Relaxed structures: Ti3Ru5RhAl3

A uniaxial stress strained Ti3Ru5RhAl3 along [100]. Positive strain is tensile. The atoms and the rest of the lattice relaxed, so that the only stress is the imposed one.

Ti3Ru5RhAl3 (P4mm), +1.5% uniaxial strain along [100], relaxed in PBE (VASP):
{"group": "Pmm2", "cell": {"a": 3.048, "b": 3.104, "c": 18.048}, "sites": [["Al", "1a", 0, 0, 0.3385], ["Al", "1a", 0, 0, 0.4981], ["Al", "1a", 0, 0, 0.8282], ["Rh", "1d", 0.5, 0.5, 0.9146], ["Ru", "1d", 0.5, 0.5, 0.0827], ["Ru", "1d", 0.5, 0.5, 0.2512], ["Ru", "1d", 0.5, 0.5, 0.4173], ["Ru", "1d", 0.5, 0.5, 0.5817], ["Ru", "1d", 0.5, 0.5, 0.7503], ["Ti", "1a", 0, 0, 0.0004], ["Ti", "1a", 0, 0, 0.1731], ["Ti", "1a", 0, 0, 0.6639]]}

Ti3Ru5RhAl3 (P4mm), +3% uniaxial strain along [100], relaxed in PBE (VASP):
{"group": "Pmm2", "cell": {"a": 3.037, "b": 3.15, "c": 17.977}, "sites": [["Al", "1a", 0, 0, 0.3386], ["Al", "1a", 0, 0, 0.498], ["Al", "1a", 0, 0, 0.8283], ["Rh", "1d", 0.5, 0.5, 0.9146], ["Ru", "1d", 0.5, 0.5, 0.0827], ["Ru", "1d", 0.5, 0.5, 0.2513], ["Ru", "1d", 0.5, 0.5, 0.4173], ["Ru", "1d", 0.5, 0.5, 0.5816], ["Ru", "1d", 0.5, 0.5, 0.7504], ["Ti", "1a", 0, 0, 0.0003], ["Ti", "1a", 0, 0, 0.1732], ["Ti", "1a", 0, 0, 0.6639]]}

Ti3Ru5RhAl3 (P4mm), +4.5% uniaxial strain along [100], relaxed in PBE (VASP):
{"group": "Pmm2", "cell": {"a": 3.025, "b": 3.196, "c": 17.906}, "sites": [["Al", "1a", 0, 0, 0.3386], ["Al", "1a", 0, 0, 0.498], ["Al", "1a", 0, 0, 0.8284], ["Rh", "1d", 0.5, 0.5, 0.9147], ["Ru", "1d", 0.5, 0.5, 0.0826], ["Ru", "1d", 0.5, 0.5, 0.2513], ["Ru", "1d", 0.5, 0.5, 0.4173], ["Ru", "1d", 0.5, 0.5, 0.5815], ["Ru", "1d", 0.5, 0.5, 0.7505], ["Ti", "1a", 0, 0, 0], ["Ti", "1a", 0, 0, 0.1733], ["Ti", "1a", 0, 0, 0.6638]]}

Ti3Ru5RhAl3 (P4mm), +4.5% uniaxial strain along [100], other dimensions held, relaxed in PBE (VASP):
{"group": "Pmm2", "cell": {"a": 3.059, "b": 3.196, "c": 18.123}, "sites": [["Al", "1a", 0, 0, 0.3386], ["Al", "1a", 0, 0, 0.4981], ["Al", "1a", 0, 0, 0.8281], ["Rh", "1d", 0.5, 0.5, 0.9148], ["Ru", "1d", 0.5, 0.5, 0.0825], ["Ru", "1d", 0.5, 0.5, 0.251], ["Ru", "1d", 0.5, 0.5, 0.4173], ["Ru", "1d", 0.5, 0.5, 0.5817], ["Ru", "1d", 0.5, 0.5, 0.7504], ["Ti", "1a", 0, 0, 0.0003], ["Ti", "1a", 0, 0, 0.1733], ["Ti", "1a", 0, 0, 0.6638]]}
